Relaxed structures: Cu2HgGeS2Se2

In Cu2HgGeS2Se2, one Se atom in 8 was replaced by Cl, As or Te. All runs used one cell of 32 atoms, in which the atoms and the lattice relaxed.

Cu2HgGeS2Se2 (C2), relaxed in r2SCANh:
{"group": "C2", "cell": {"a": 12.104, "b": 5.632, "c": 5.642, "beta": 117.03}, "sites": [["Cu", "4c", 0.2494, 0.4984, 0.7197], ["Ge", "2b", 0, 0.0146, 0.5], ["Hg", "2a", 0, 0.5004, 0], ["S", "4c", 0.1306, 0.2311, 0.4025], ["Se", "4c", 0.1384, 0.7786, 0.8638]]}

Cl substituting for Se in Cu2HgGeS2Se2 (C2), 1 in 8, spin-polarized, relaxed in r2SCAN:
32
Lattice="-2.5632 5.6216 4.9957 -2.4914 -5.6584 5.0738 12.1481 -0.0777 0.1119" pbc="T T T"
Cu 2.379 0.008 1.383
S 6.697 -1.537 2.083
S 0.596 1.268 2.051
Ge 4.869 -2.768 2.593
Ge 10.863 -0.007 2.616
Ge 4.671 2.813 2.615
S 3.03 -1.471 3.003
S 9.001 1.213 3.083
Cu 1.195 2.876 3.537
Cu 1.256 -2.792 3.58
Cu 7.393 -0.22 3.779
Se -0.484 -1.249 4.336
Se -0.548 4.368 4.323
Se 5.583 -4.136 4.426
Cl 5.691 1.252 4.741
Hg 3.415 5.557 5.037
Hg -2.44 -2.862 5.124
Hg 9.552 2.737 5.094
Hg 3.354 -0.284 5.258
Se 1.586 1.618 5.645
Se 1.517 -4.041 5.659
Se 7.524 4.306 5.758
Se 7.638 -1.417 5.862
Cu -0.185 0.093 6.351
Cu 5.87 -2.961 6.551
Cu 5.915 2.741 6.671
S -1.967 1.324 7.019
S 4.145 -1.646 7.201
Ge -3.783 0.058 7.555
S 0.379 -1.407 7.954
S 6.53 1.199 8.2
Cu 4.74 -0.103 8.733

Cl substituting for Se in Cu2HgGeS2Se2 (C2), 1 in 8, spin-polarized, relaxed in PBEsol:
32
Lattice="-2.5435 5.5778 4.9681 -2.4892 -5.6095 5.0317 12.073 -0.0585 0.0998" pbc="T T T"
Cu 2.351 0.017 1.365
S 0.605 1.276 2.034
S 6.672 -1.497 2.058
Ge 4.831 -2.736 2.567
Ge 10.791 0.011 2.592
Ge 4.673 2.793 2.603
S 2.974 -1.441 2.974
S 8.924 1.244 3.061
Cu 1.186 2.85 3.527
Cu 1.245 -2.764 3.57
Cu 7.327 -0.172 3.738
Se -0.478 -1.257 4.332
Se -0.537 4.321 4.318
Se 5.559 -4.105 4.411
Cl 5.628 1.291 4.662
Hg 3.421 5.519 5.004
Hg -2.453 -2.84 5.076
Hg 9.505 2.715 5.076
Hg 3.307 -0.289 5.205
Se 1.493 -4.024 5.607
Se 1.55 1.598 5.59
Se 7.476 4.281 5.691
Se 7.562 -1.38 5.782
Cu -0.177 0.078 6.315
Cu 5.833 -2.914 6.489
Cu 5.873 2.739 6.584
S -1.921 1.322 6.984
S 4.146 -1.595 7.136
Ge -3.765 0.064 7.501
S 0.354 -1.396 7.919
S 6.461 1.232 8.12
Cu 4.716 -0.078 8.668

As substituting for Se in Cu2HgGeS2Se2 (C2), 1 in 8, relaxed in r2SCAN:
32
Lattice="-2.5617 5.6061 5.0109 -2.5913 -5.6413 5.035 12.1561 0.032 -0.0033" pbc="T T T"
Cu 2.34 -0.024 1.42
S 6.593 -1.482 1.988
S 0.59 1.298 2.038
Ge 4.741 -2.724 2.505
Ge -1.275 0.089 2.499
Ge 4.83 2.866 2.567
S 2.908 -1.515 3.025
S 9.006 1.313 2.979
Cu 1.172 -2.842 3.634
Cu 7.253 -0.028 3.604
Cu 1.201 2.783 3.653
Se 5.532 -4.046 4.343
Se -0.54 -1.259 4.341
Se -0.535 4.351 4.343
As 5.695 1.579 4.403
Hg 3.691 0.163 4.946
Hg -2.55 -2.83 5.049
Hg 9.572 2.827 5.006
Se 1.432 -4.068 5.723
Se 7.529 -1.276 5.709
Se 1.451 1.513 5.705
Se 7.53 4.384 5.683
Cu 5.77 -2.808 6.446
Cu -0.265 -0.036 6.437
Cu 5.805 2.816 6.436
S 4.006 -1.49 6.995
S -2.028 1.277 7.043
Ge 8.282 0.084 7.534
S 0.344 -1.547 8.015
S 6.423 1.293 8.037
Cu 4.66 -0.039 8.609
Hg 0.89 0.028 9.966

As substituting for Se in Cu2HgGeS2Se2 (C2), 1 in 8, relaxed in PBEsol:
32
Lattice="-2.5432 5.5549 4.9736 -2.5701 -5.5861 4.9947 12.0966 0.0289 0.0142" pbc="T T T"
Cu 2.33 -0.024 1.406
S 6.586 -1.451 1.974
S 0.618 1.304 2.015
Ge 4.725 -2.693 2.494
Ge -1.265 0.097 2.472
Ge 4.81 2.835 2.561
S 2.877 -1.481 3.015
S 8.937 1.31 2.977
Cu 1.173 -2.814 3.608
Cu 7.239 -0.047 3.597
Cu 1.202 2.76 3.625
Se 5.529 -4.019 4.336
Se -0.516 -1.254 4.322
Se -0.514 4.298 4.329
As 5.691 1.551 4.405
Hg 3.659 0.157 4.909
Hg -2.529 -2.796 5.006
Hg 9.528 2.799 4.98
Se 1.441 1.489 5.647
Se 7.477 4.321 5.639
Se 1.425 -4.037 5.666
Se 7.483 -1.279 5.664
Cu 5.744 -2.786 6.408
Cu -0.259 -0.036 6.387
Cu 5.787 2.786 6.428
S 4.015 -1.459 6.94
S -1.983 1.285 6.981
Ge 8.254 0.09 7.493
S 0.338 -1.515 7.964
S 6.376 1.288 8.006
Cu 4.647 -0.05 8.561
Hg 0.908 0.027 9.905

As substituting for Se in Cu2HgGeS2Se2 (C2), 1 in 8, relaxed in HSE06:
32
Lattice="-2.5686 5.6036 5.0187 -2.591 -5.648 5.0569 12.2402 0.0241 0.0318" pbc="T T T"
Cu 2.368 -0.029 1.425
S 6.609 -1.485 1.999
S 0.558 1.285 2.029
Ge 4.782 -2.732 2.536
Ge -1.277 0.071 2.509
Ge 4.866 2.857 2.584
S 9.115 1.296 3.028
S 2.978 -1.513 3.063
Cu 7.33 -0.05 3.639
Cu 1.202 -2.841 3.658
Cu 1.218 2.783 3.665
Se -0.555 -1.264 4.344
Se -0.559 4.35 4.332
Se 5.562 -4.051 4.363
As 5.716 1.56 4.428
Hg 3.711 0.143 5.017
Hg -2.554 -2.831 5.078
Hg 9.651 2.812 5.053
Se 1.496 1.519 5.742
Se 7.616 4.367 5.734
Se 1.481 -4.074 5.766
Se 7.619 -1.278 5.772
Cu 5.834 -2.822 6.492
Cu -0.24 -0.039 6.463
Cu 5.864 2.818 6.496
S 4.029 -1.511 7.035
S -2.056 1.27 7.051
Ge 8.365 0.07 7.593
S 0.404 -1.56 8.061
S 6.529 1.282 8.104
Cu 4.718 -0.052 8.664
Hg 0.914 0.027 9.995

Te substituting for Se in Cu2HgGeS2Se2 (C2), 1 in 8, relaxed in r2SCAN:
32
Lattice="-2.5851 5.6655 5.058 -2.5757 -5.6703 5.0682 12.1581 -0.0102 -0.0117" pbc="T T T"
Hg 6.073 -0.004 0.006
Cu 2.341 -0.021 1.402
S 6.632 -1.537 2.03
S 0.61 1.315 2.055
Ge 4.775 -2.761 2.531
Ge -1.256 0.112 2.522
S 2.912 -1.543 2.992
S 9.036 1.296 2.999
Cu 1.156 -2.86 3.613
Cu 7.372 -0.128 3.638
Cu 1.19 2.836 3.643
Se 5.54 -4.102 4.371
Se -0.523 -1.244 4.361
Te 5.592 1.54 4.42
Se -0.537 4.41 4.366
Hg 3.421 -0.028 5.045
Hg 9.564 2.847 5.025
Hg -2.52 -2.829 5.101
Se 1.441 -4.084 5.701
Se 1.415 1.588 5.739
Se 7.555 -1.317 5.767
Se 7.532 4.412 5.756
Cu 5.794 -2.87 6.477
Cu -0.299 0.002 6.455
Cu 5.859 2.848 6.612
S 4.05 -1.515 7.071
S -2.051 1.319 7.073
Ge 2.169 -2.702 7.525
Ge 8.283 0.072 7.587
S 0.327 -1.482 8.05
S 6.436 1.278 8.141
Cu 4.653 -0.045 8.701

Te substituting for Se in Cu2HgGeS2Se2 (C2), 1 in 8, relaxed in PBEsol:
32
Lattice="-2.5671 5.6203 5.0183 -2.5565 -5.6244 5.0283 12.0903 -0.0114 -0.0015" pbc="T T T"
Hg 6.039 -0.003 0.004
Cu 2.33 -0.023 1.391
S 6.618 -1.51 2.01
S 0.635 1.319 2.031
Ge 4.752 -2.736 2.519
Ge -1.244 0.116 2.5
S 2.877 -1.514 2.983
S 8.964 1.297 2.988
Cu 1.154 -2.835 3.59
Cu 7.342 -0.134 3.615
Cu 1.185 2.813 3.618
Se -0.504 -1.246 4.346
Se 5.53 -4.084 4.364
Te 5.584 1.521 4.404
Se -0.519 4.36 4.353
Hg 3.404 -0.025 5.011
Hg 9.51 2.818 4.993
Hg -2.506 -2.808 5.056
Se 1.428 -4.066 5.643
Se 7.503 -1.321 5.712
Se 1.398 1.563 5.679
Se 7.478 4.356 5.704
Cu 5.766 -2.849 6.431
Cu -0.294 0.002 6.405
Cu 5.829 2.824 6.576
S 4.058 -1.489 7.014
S -2.011 1.325 7.012
Ge 2.165 -2.676 7.471
Ge -3.846 0.085 7.54
S 0.309 -1.457 7.998
S 6.379 1.274 8.096
Cu 4.633 -0.054 8.648

Te substituting for Se in Cu2HgGeS2Se2 (C2), 1 in 8, relaxed in r2SCANh:
32
Lattice="-2.5733 5.6521 5.0451 -2.5661 -5.661 5.0586 12.1544 -0.0078 0.0122" pbc="T T T"
Hg 6.069 -0.009 0.012
Cu 2.35 -0.014 1.408
S 6.611 -1.535 2.037
S 0.595 1.306 2.052
Ge 4.777 -2.765 2.536
Ge -1.25 0.1 2.518
S 2.935 -1.545 2.998
S 9.058 1.292 3.014
Cu 1.157 -2.846 3.611
Cu 7.373 -0.117 3.644
Cu 1.192 2.838 3.64
Se 5.529 -4.091 4.373
Se -0.531 -1.241 4.353
Te 5.591 1.543 4.425
Se -0.543 4.402 4.355
Hg 3.435 -0.032 5.044
Hg 9.571 2.832 5.038
Hg -2.512 -2.837 5.091
Se 1.466 -4.075 5.702
Se 1.44 1.584 5.737
Se 7.579 -1.31 5.778
Se 7.558 4.407 5.766
Cu 5.812 -2.854 6.481
Cu -0.282 0.009 6.45
Cu 5.875 2.856 6.62
S 4.043 -1.517 7.066
S -2.055 1.31 7.06
Ge 2.185 -2.709 7.521
Ge 8.296 0.061 7.595
S 0.361 -1.488 8.042
S 6.467 1.27 8.142
Cu 4.662 -0.038 8.695

Te substituting for Se in Cu2HgGeS2Se2 (C2), 1 in 8, relaxed in HSE06:
32
Lattice="-2.5817 5.6674 5.0613 -2.5746 -5.6804 5.0794 12.2441 -0.0077 0.0375" pbc="T T T"
Cu 2.37 -0.014 1.416
S 6.642 -1.542 2.045
S 0.58 1.309 2.05
Ge -1.255 0.095 2.53
Ge 4.816 -2.774 2.557
S 2.984 -1.546 3.033
S 9.151 1.294 3.058
Cu 1.176 -2.854 3.632
Cu 7.434 -0.122 3.669
Cu 1.206 2.844 3.66
Se 5.565 -4.104 4.395
Se -0.54 -1.25 4.366
Te 5.638 1.546 4.449
Se -0.555 4.411 4.366
Hg 3.537 -5.68 5.1
Hg -2.529 -2.842 5.112
Hg 3.483 -0.031 5.085
Hg 9.649 2.837 5.086
Se 1.5 -4.088 5.744
Se 7.654 -1.31 5.829
Se 1.479 1.584 5.774
Se 7.638 4.419 5.814
Cu 5.87 -2.867 6.521
Cu -0.265 0.006 6.477
Cu 5.933 2.864 6.657
S 4.067 -1.528 7.1
S -2.072 1.307 7.082
Ge 2.217 -2.725 7.568
Ge -3.871 0.064 7.614
S 0.399 -1.498 8.094
S 6.551 1.273 8.201
Cu 4.715 -0.039 8.746
